WIr4Al3 (P4/mmm)

This crystal was derived from WCu4Al3 (P4/mmm; itself made from AlCu by substitution) by replacing Cu by Ir.

How was it computed?
The geometry is from r2SCAN (500 eV cutoff) under symmetry constraints. Values from PBEsol follow a separate relaxation.

Computing times, on virtual CPUs of a shared AMD EPYC server
Method | k-points | One run
r2SCAN | 13×13×3 | 51 s on 1 CPU
PBEsol | 13×13×3 | 33 s on 1 CPU
r2SCAN+SOC | 13×13×3 | 92 s on 2 CPUs
HSE06 | 11×11×3 | 39 s on 6 CPUs
HSE12+SOC | 11×11×3 | 1.8 min on 16 CPUs
One run is the wall time to compute the 8-atom cell from scratch, at fixed geometry with those k-points, plus any analysis of its bands, orbitals and charges, which differs between methods.

The resistivity is only the part that phonons cause in a perfect, ordered crystal, by the Boltzmann equation with harmonic phonons and no thermal expansion. In tests, half of 74 compounds measured 1.1 to 2 times r2SCAN's value, or 1.2 to 2.1 times PBEsol's, in part from their defects. A quarter measured more, carbides often several times as much, and a few about a third less than was computed. Spin-orbit coupling is left out, and can matter with Ir or W: in tests with Ta, W, Re, Ir and Pt, leaving it out put the resistivity 4 to 36% low. The mean over directions is the inverse of the mean conductivity, and is near a polycrystal's value.

Where are the atoms?
The crystal is tetragonal (P4/mmm). Its primitive cell in JSON:
{"lattice_angstrom": [[2.9022, 0.0, 0.0], [0.0, 2.9022, 0.0], [0.0, 0.0, 13.0526]], "species": ["Al", "Al", "Al", "Ir", "Ir", "Ir", "Ir", "W"], "fractional": [[0.0, 0.0, 0.2372], [0.0, 0.0, 0.7628], [0.0, 0.0, 0.0], [0.5, 0.5, 0.3564], [0.5, 0.5, 0.6436], [0.5, 0.5, 0.8826], [0.5, 0.5, 0.1174], [0.0, 0.0, 0.5]]}

What is known of its stability?
At 0 K, PBEsol finds no imaginary vibration in a supercell of 400 atoms.

What does the calculation predict?
Formation energy (eV/atom): r2SCAN gives −0.826, PBEsol gives −0.745
Volume per atom (Å³): r2SCAN gives 13.74, PBEsol gives 13.69
Resistivity from phonons at 300 K (mean over directions), in μΩ cm: PBEsol gives 10.8
Bulk modulus (GPa): PBEsol gives 266

It has no band gap in r2SCAN, and the states at the Fermi level are mainly Ir d and W d. It has none in HSE06 or HSE12+SOC either.